Relaxed structures: C2H3N

In C2H3N at 1.5 GPa, every H atom was replaced by F, Cl or Br. Each began in the structure of C2H3N, and the atoms and the lattice relaxed at 1.5 GPa within its symmetry.

C2H3N (P21/c), at 1.5 GPa, relaxed in r2SCAN+D4:
{"group": "P2_1/c", "cell": {"a": 3.725, "b": 7.761, "c": 7.432, "beta": 97.34}, "sites": [["C", "4e", 0.0788, 0.0312, 0.7468], ["C", "4e", 0.2897, 0.1456, 0.8703], ["H", "4e", 0.0665, 0.0589, 0.1766], ["H", "4e", 0.114, 0.6051, 0.8453], ["H", "4e", 0.256, 0.5415, 0.1689], ["N", "4e", 0.4585, 0.2367, 0.9707]]}

C2F3N (P21/c), at 1.5 GPa, relaxed in r2SCAN+D3(BJ):
{"group": "P2_1/c", "cell": {"a": 4.241, "b": 9.051, "c": 7.917, "beta": 92.07}, "sites": [["C", "4e", 0.1517, 0.0553, 0.7422], ["C", "4e", 0.3384, 0.1378, 0.8726], ["F", "4e", 0.0296, 0.0447, 0.1839], ["F", "4e", 0.0338, 0.6463, 0.8475], ["F", "4e", 0.3424, 0.5145, 0.1398], ["N", "4e", 0.4833, 0.1973, 0.9773]]}

C2F3N (P21/c), at 1.5 GPa, relaxed in rVV10:
{"group": "P2_1/c", "cell": {"a": 4.239, "b": 9.029, "c": 7.948, "beta": 92.17}, "sites": [["C", "4e", 0.1534, 0.0538, 0.7421], ["C", "4e", 0.339, 0.1373, 0.8721], ["F", "4e", 0.0333, 0.0474, 0.1833], ["F", "4e", 0.0339, 0.6458, 0.8507], ["F", "4e", 0.3472, 0.5188, 0.1399], ["N", "4e", 0.4837, 0.198, 0.9775]]}

C2F3N (P21/c), at 1.5 GPa, relaxed in r2SCAN+D4:
{"group": "P2_1/c", "cell": {"a": 4.241, "b": 9.054, "c": 7.915, "beta": 92.14}, "sites": [["C", "4e", 0.1529, 0.0547, 0.7424], ["C", "4e", 0.3387, 0.1377, 0.8728], ["F", "4e", 0.0281, 0.0452, 0.1838], ["F", "4e", 0.0327, 0.6452, 0.8479], ["F", "4e", 0.3442, 0.5151, 0.1404], ["N", "4e", 0.4827, 0.1976, 0.9776]]}

C2Cl3N (P21/c), at 1.5 GPa, relaxed in r2SCAN+D3(BJ):
{"group": "P2_1/c", "cell": {"a": 4.879, "b": 9.684, "c": 10.267, "beta": 113.07}, "sites": [["C", "4e", 0.026, 0.0087, 0.2538], ["C", "4e", 0.2236, 0.0751, 0.8367], ["Cl", "4e", 0.0933, 0.6134, 0.1369], ["Cl", "4e", 0.1499, 0.1115, 0.1449], ["Cl", "4e", 0.3118, 0.6055, 0.8593], ["N", "4e", 0.4165, 0.144, 0.908]]}

C2Cl3N (P21/c), at 1.5 GPa, relaxed in rVV10:
{"group": "P2_1/c", "cell": {"a": 4.853, "b": 9.629, "c": 10.237, "beta": 113.07}, "sites": [["C", "4e", 0.025, 0.0083, 0.2542], ["C", "4e", 0.2263, 0.0762, 0.837], ["Cl", "4e", 0.0963, 0.6149, 0.135], ["Cl", "4e", 0.1514, 0.1128, 0.1438], ["Cl", "4e", 0.3156, 0.6077, 0.8616], ["N", "4e", 0.4209, 0.1465, 0.9094]]}

C2Cl3N (P21/c), at 1.5 GPa, relaxed in r2SCAN+D4:
{"group": "P2_1/c", "cell": {"a": 4.889, "b": 9.704, "c": 10.28, "beta": 113.11}, "sites": [["C", "4e", 0.0257, 0.0084, 0.2537], ["C", "4e", 0.2233, 0.0752, 0.8369], ["Cl", "4e", 0.0939, 0.6129, 0.1374], ["Cl", "4e", 0.1495, 0.111, 0.145], ["Cl", "4e", 0.3108, 0.6054, 0.8592], ["N", "4e", 0.4158, 0.144, 0.9082]]}

C2Br3N (P21/c), at 1.5 GPa, relaxed in r2SCAN+D3(BJ):
{"group": "P2_1/c", "cell": {"a": 5.099, "b": 10.211, "c": 10.717, "beta": 113.65}, "sites": [["Br", "4e", 0.0765, 0.6239, 0.1259], ["Br", "4e", 0.1562, 0.1209, 0.137], ["Br", "4e", 0.3348, 0.6074, 0.8607], ["C", "4e", 0.0341, 0.0147, 0.2544], ["C", "4e", 0.2085, 0.0622, 0.8304], ["N", "4e", 0.3973, 0.127, 0.8985]]}

C2Br3N (P21/c), at 1.5 GPa, relaxed in rVV10:
{"group": "P2_1/c", "cell": {"a": 5.073, "b": 10.165, "c": 10.684, "beta": 113.8}, "sites": [["Br", "4e", 0.0772, 0.627, 0.1223], ["Br", "4e", 0.1579, 0.1235, 0.1352], ["Br", "4e", 0.3416, 0.6096, 0.8633], ["C", "4e", 0.0339, 0.0153, 0.2552], ["C", "4e", 0.2111, 0.062, 0.8301], ["N", "4e", 0.4024, 0.128, 0.8992]]}

C2Br3N (P21/c), at 1.5 GPa, relaxed in r2SCAN+D4:
{"group": "P2_1/c", "cell": {"a": 5.108, "b": 10.23, "c": 10.732, "beta": 113.6}, "sites": [["Br", "4e", 0.0762, 0.6237, 0.1261], ["Br", "4e", 0.1562, 0.1208, 0.1371], ["Br", "4e", 0.3343, 0.607, 0.8603], ["C", "4e", 0.0342, 0.0148, 0.2543], ["C", "4e", 0.2078, 0.062, 0.8304], ["N", "4e", 0.3961, 0.1268, 0.8983]]}
